Relaxed structures: Ge2Si3

In Ge2Si3, every Ge atom was replaced by C or Sn. Each began in the structure of Ge2Si3, and the atoms and the lattice relaxed within its symmetry.

Ge2Si3 (Imm2), relaxed in PBEsol (VASP):
{"group": "Imm2", "cell": {"a": 3.903, "b": 19.514, "c": 5.518}, "sites": [["Ge", "2a", 0, 0, 0.7412], ["Ge", "2b", 0, 0.5, 0.5044], ["Ge", "4d", 0, 0.2, 0.7521], ["Si", "4d", 0, 0.1009, 0.4938], ["Si", "4d", 0, 0.301, 0.5041], ["Si", "4d", 0, 0.3988, 0.7522]]}

C2Si3 (Imm2), unstable to distortion according to a learned potential, relaxed in PBEsol (VASP):
{"group": "Imm2", "cell": {"a": 2.903, "b": 16.873, "c": 4.822}, "sites": [["C", "2a", 0, 0, 0.8142], ["C", "2b", 0, 0.5, 0.4944], ["C", "4d", 0, 0.2053, 0.7144], ["Si", "4d", 0, 0.0972, 0.5957], ["Si", "4d", 0, 0.2877, 0.4527], ["Si", "4d", 0, 0.4057, 0.708]]}

Sn2Si3 (Imm2), relaxed in PBEsol (VASP):
{"group": "Imm2", "cell": {"a": 4.121, "b": 20.774, "c": 5.899}, "sites": [["Si", "4d", 0, 0.1043, 0.5277], ["Si", "4d", 0, 0.3045, 0.4794], ["Si", "4d", 0, 0.395, 0.2418], ["Sn", "2a", 0, 0, 0.2896], ["Sn", "2b", 0, 0.5, 0.4801], ["Sn", "4d", 0, 0.1993, 0.2412]]}

Sn2Si3 (Imm2), held on the lattice of Ge2Si3, relaxed in PBEsol (VASP):
{"group": "Imm2", "cell": {"a": 3.908, "b": 19.512, "c": 5.513}, "sites": [["Si", "4d", 0, 0.1054, 0.469], ["Si", "4d", 0, 0.305, 0.5201], ["Si", "4d", 0, 0.3954, 0.7625], ["Sn", "2a", 0, 0, 0.7052], ["Sn", "2b", 0, 0.5, 0.5225], ["Sn", "4d", 0, 0.1997, 0.7596]]}
